Relaxed structures from a DFT study of 3C-SiC (F-43m) with Bi on 6.25% of the C sites (3.0×10²¹ cm⁻³); periodic array of neutral dopants, at the undoped r2SCAN lattice

They can include metastable forms, forms that only their symmetry keeps from distorting, and reference structures, such as a clean host or a free molecule. Many lattices were held, and may come from another functional.

A doped cell (BiSi16C15), relaxed in r2SCAN on the undoped crystal's lattice:
{"group": "I-43m", "cell": {"a": 8.713}, "sites": [["Bi", "2a", 0, 0, 0], ["C", "6b", 0, 0, 0.5], ["C", "24g", 0.0006, 0.2572, 0.2572], ["Si", "8c", 0.1557, 0.1557, 0.8443], ["Si", "24g", 0.1216, 0.1216, 0.3757]]}
